Relaxed structures: VSn2

In VSn2, every Sn atom was replaced by Ga or Ge. Each began in the structure of VSn2, and the atoms and the lattice relaxed within its symmetry.

VSn2 (Fddd), relaxed in r2SCAN (VASP):
{"group": "Fddd", "origin": 2, "cell": {"a": 5.505, "b": 9.427, "c": 18.636}, "sites": [["Sn", "16f", 0.125, 0.2905, 0.625], ["Sn", "16g", 0.125, 0.125, 0.0412], ["V", "16g", 0.125, 0.125, 0.4973]]}

VGa2 (Fddd), relaxed in PBEsol (VASP):
{"group": "Fddd", "origin": 2, "cell": {"a": 5.107, "b": 8.857, "c": 17.5}, "sites": [["Ga", "16f", 0.125, 0.2824, 0.125], ["Ga", "16g", 0.125, 0.125, 0.5183], ["V", "16g", 0.125, 0.125, 0.2545]]}

VGe2 (Fddd), relaxed in r2SCAN (VASP):
{"group": "Fddd", "origin": 2, "cell": {"a": 5.055, "b": 8.795, "c": 16.955}, "sites": [["Ge", "16f", 0.125, 0.2932, 0.125], ["Ge", "16g", 0.125, 0.125, 0.5423], ["V", "16g", 0.125, 0.125, 0.2526]]}

VGe2 (Fddd), relaxed in PBEsol (VASP):
{"group": "Fddd", "origin": 2, "cell": {"a": 5.003, "b": 8.755, "c": 16.861}, "sites": [["Ge", "16f", 0.125, 0.2942, 0.125], ["Ge", "16g", 0.125, 0.125, 0.5424], ["V", "16g", 0.125, 0.125, 0.2521]]}
